Relaxed structures: Ta2Si

Superlattices of Ta2Si and Ti2Si were built with (001) interfaces. Each has n planes of Ta and then n of Ti, and n was varied. Each stands free: its atoms and lattice relaxed, so the two kinds of layer share one in-plane lattice. The two pure crystals are given unstrained, in the same structure.

Ta2Si (I4/mcm), relaxed in PBEsol+SOC (our DFT code):
{"group": "I4/mcm", "cell": {"a": 6.136, "c": 5.037}, "sites": [["Si", "4a", 0, 0, 0.25], ["Ta", "8h", 0.1629, 0.3371, 0.5]]}

Ta2Si (I4/mcm), relaxed in HSE03 (our DFT code):
{"group": "I4/mcm", "cell": {"a": 6.173, "c": 5.044}, "sites": [["Si", "4a", 0, 0, 0.25], ["Ta", "8h", 0.164, 0.336, 0.5]]}

TaTiSi (P4/mbm), 1 + 1 superlattice, relaxed in PBEsol (VASP):
{"group": "P4/mbm", "cell": {"a": 6.093, "c": 4.988}, "sites": [["Si", "4e", 0, 0, 0.2449], ["Ta", "4h", 0.1607, 0.3393, 0.5], ["Ti", "4g", 0.1553, 0.6553, 0]]}

TaTiSi (P4/mbm), 1 + 1 superlattice, relaxed in PBEsol+SOC (our DFT code):
{"group": "P4/mbm", "cell": {"a": 6.09, "c": 4.987}, "sites": [["Si", "4e", 0, 0, 0.2449], ["Ta", "4h", 0.161, 0.339, 0.5], ["Ti", "4g", 0.1551, 0.6551, 0]]}

TaTiSi (P4/mbm), 1 + 1 superlattice, relaxed in r2SCAN+SOC (our DFT code):
{"group": "P4/mbm", "cell": {"a": 6.128, "c": 5.003}, "sites": [["Si", "4e", 0, 0, 0.246], ["Ta", "4h", 0.161, 0.339, 0.5], ["Ti", "4g", 0.1559, 0.6559, 0]]}

TaTiSi (P4/mbm), 1 + 1 superlattice, relaxed in HSE06 (our DFT code):
{"group": "P4/mbm", "cell": {"a": 6.124, "c": 4.995}, "sites": [["Si", "4e", 0, 0, 0.2457], ["Ta", "4h", 0.1612, 0.3388, 0.5], ["Ti", "4g", 0.1565, 0.6565, 0]]}

TaTiSi (P4/mbm), 1 + 1 superlattice, relaxed in HSE03 (our DFT code):
{"group": "P4/mbm", "cell": {"a": 6.127, "c": 4.998}, "sites": [["Si", "4e", 0, 0, 0.2457], ["Ta", "4h", 0.1611, 0.3389, 0.5], ["Ti", "4g", 0.1565, 0.6565, 0]]}

TaTiSi (P4/nbm), 2 + 2 superlattice, relaxed in PBEsol (VASP):
{"group": "P4/nbm", "origin": 2, "cell": {"a": 6.098, "c": 9.978}, "sites": [["Si", "2a", 0.25, 0.25, 0], ["Si", "2b", 0.25, 0.25, 0.5], ["Si", "4g", 0.25, 0.25, 0.2453], ["Ta", "8m", 0.0881, 0.5881, 0.6272], ["Ti", "8m", 0.0953, 0.5953, 0.1236]]}

TaTiSi (P4/nbm), 2 + 2 superlattice, relaxed in PBEsol+SOC (our DFT code):
{"group": "P4/nbm", "origin": 2, "cell": {"a": 6.096, "c": 9.976}, "sites": [["Si", "2a", 0.25, 0.25, 0], ["Si", "2b", 0.25, 0.25, 0.5], ["Si", "4g", 0.25, 0.25, 0.2454], ["Ta", "8m", 0.088, 0.588, 0.6271], ["Ti", "8m", 0.0954, 0.5954, 0.1236]]}

TaTiSi (P4/nbm), 2 + 2 superlattice, relaxed in r2SCAN+SOC (our DFT code):
{"group": "P4/nbm", "origin": 2, "cell": {"a": 6.132, "c": 10.011}, "sites": [["Si", "2a", 0.25, 0.25, 0], ["Si", "2b", 0.25, 0.25, 0.5], ["Si", "4g", 0.25, 0.25, 0.2462], ["Ta", "8m", 0.0877, 0.5877, 0.6269], ["Ti", "8m", 0.0949, 0.5949, 0.1236]]}

TaTiSi (P4/nbm), 2 + 2 superlattice, relaxed in HSE06 (our DFT code):
{"group": "P4/nbm", "origin": 2, "cell": {"a": 6.125, "c": 9.995}, "sites": [["Si", "2a", 0.25, 0.25, 0], ["Si", "2b", 0.25, 0.25, 0.5], ["Si", "4g", 0.25, 0.25, 0.2457], ["Ta", "8m", 0.0875, 0.5875, 0.6277], ["Ti", "8m", 0.0945, 0.5945, 0.1228]]}

TaTiSi (P4/nbm), 2 + 2 superlattice, relaxed in HSE03 (our DFT code):
{"group": "P4/nbm", "origin": 2, "cell": {"a": 6.129, "c": 10.0}, "sites": [["Si", "2a", 0.25, 0.25, 0], ["Si", "2b", 0.25, 0.25, 0.5], ["Si", "4g", 0.25, 0.25, 0.2457], ["Ta", "8m", 0.0876, 0.5876, 0.6276], ["Ti", "8m", 0.0945, 0.5945, 0.123]]}

Ti2Si (I4/mcm), relaxed in PBEsol+SOC (our DFT code):
{"group": "I4/mcm", "cell": {"a": 6.087, "c": 4.9}, "sites": [["Si", "4a", 0, 0, 0.25], ["Ti", "8h", 0.1532, 0.3468, 0]]}

Ti2Si (I4/mcm), relaxed in r2SCAN+SOC (our DFT code):
{"group": "I4/mcm", "cell": {"a": 6.134, "c": 4.918}, "sites": [["Si", "4a", 0, 0, 0.25], ["Ti", "8h", 0.1537, 0.3463, 0]]}

Ti2Si (I4/mcm), relaxed in HSE03 (our DFT code):
{"group": "I4/mcm", "cell": {"a": 6.123, "c": 4.897}, "sites": [["Si", "4a", 0, 0, 0.25], ["Ti", "8h", 0.1536, 0.3464, 0]]}
